Relaxed structures: Cs2PtC2

In Cs2PtC2, a fraction x of the Cs atoms was replaced by K. Every composition used one cell of 10 atoms with 4 of these sites, and the atoms and the lattice relaxed.

Cs2PtC2 (P-3m1), relaxed in PBE:
{"group": "P-3m1", "cell": {"a": 5.744, "c": 5.256}, "sites": [["C", "2c", 0, 0, 0.3789], ["Cs", "2d", "1/3", "2/3", 0.7296], ["Pt", "1a", 0, 0, 0]]}

CsKPtC2 (P3m1), relaxed in PBE:
{"group": "P3m1", "cell": {"a": 5.518, "c": 5.245}, "sites": [["C", "1a", 0, 0, 0.3897], ["C", "1a", 0, 0, 0.6323], ["Cs", "1c", "2/3", "1/3", 0.7129], ["K", "1b", "1/3", "2/3", 0.253], ["Pt", "1a", 0, 0, 0.0122]]}
